Relaxed structures: W2Mo2SeTe7

One point defect at a time was put into W2Mo2SeTe7: Mo vacancy (site 2 of 2); W vacancy (next to 3 Se and 3 Te). The perfect cell has 36 atoms. Its lattice was held, and the atoms relaxed.

W2Mo2SeTe7 (P3m1), relaxed in rev-vdW-DF2 (VASP):
{"group": "P3m1", "cell": {"a": 3.504, "c": 27.937}, "sites": [["Mo", "1a", 0, 0, 0.1209], ["Mo", "1c", "2/3", "1/3", 0.3737], ["Se", "1a", 0, 0, 0.9388], ["Te", "1a", 0, 0, 0.3083], ["Te", "1a", 0, 0, 0.439], ["Te", "1a", 0, 0, 0.8153], ["Te", "1c", "2/3", "1/3", 0.0555], ["Te", "1c", "2/3", "1/3", 0.1863], ["Te", "1c", "2/3", "1/3", 0.5612], ["Te", "1c", "2/3", "1/3", 0.6926], ["W", "1a", 0, 0, 0.6269], ["W", "1c", "2/3", "1/3", 0.8814]]}

A neutral Mo vacancy (site 2 of 2) in W2Mo2SeTe7 (P3m1), 36-atom cell, spin-polarized, relaxed in rev-vdW-DF2 (VASP):
{"group": "P31m", "cell": {"a": 6.07, "c": 27.937}, "sites": [["Mo", "2b", "1/3", "2/3", 0.1201], ["Mo", "3c", 0, 0.3342, 0.3745], ["Se", "1a", 0, 0, 0.9381], ["Se", "2b", "1/3", "2/3", 0.9386], ["Te", "1a", 0, 0, 0.3092], ["Te", "1a", 0, 0, 0.4396], ["Te", "1a", 0, 0, 0.8152], ["Te", "2b", "1/3", "2/3", 0.3088], ["Te", "2b", "1/3", "2/3", 0.4398], ["Te", "2b", "1/3", "2/3", 0.8149], ["Te", "3c", 0, 0.3166, 0.0556], ["Te", "3c", 0, 0.3174, 0.1849], ["Te", "3c", 0, 0.3333, 0.5614], ["Te", "3c", 0, 0.3333, 0.6928], ["W", "1a", 0, 0, 0.6272], ["W", "2b", "1/3", "2/3", 0.6272], ["W", "3c", 0, 0.3346, 0.8811]]}

A neutral W vacancy (next to 3 Se and 3 Te) in W2Mo2SeTe7 (P3m1), 36-atom cell, spin-polarized, relaxed in rev-vdW-DF2 (VASP):
{"group": "P31m", "cell": {"a": 6.07, "c": 27.937}, "sites": [["Mo", "1a", 0, 0, 0.3725], ["Mo", "2b", "1/3", "2/3", 0.3725], ["Mo", "3c", 0, 0.665, 0.1184], ["Se", "3c", 0, 0.6612, 0.9403], ["Te", "1a", 0, 0, 0.0535], ["Te", "1a", 0, 0, 0.1836], ["Te", "1a", 0, 0, 0.5616], ["Te", "1a", 0, 0, 0.6931], ["Te", "2b", "1/3", "2/3", 0.0528], ["Te", "2b", "1/3", "2/3", 0.184], ["Te", "2b", "1/3", "2/3", 0.5615], ["Te", "2b", "1/3", "2/3", 0.693], ["Te", "3c", 0, 0.6616, 0.8189], ["Te", "3c", 0, 0.6667, 0.438], ["Te", "3c", 0, 0.6667, 0.3071], ["W", "2b", "1/3", "2/3", 0.8885], ["W", "3c", 0, 0.6664, 0.6272]]}
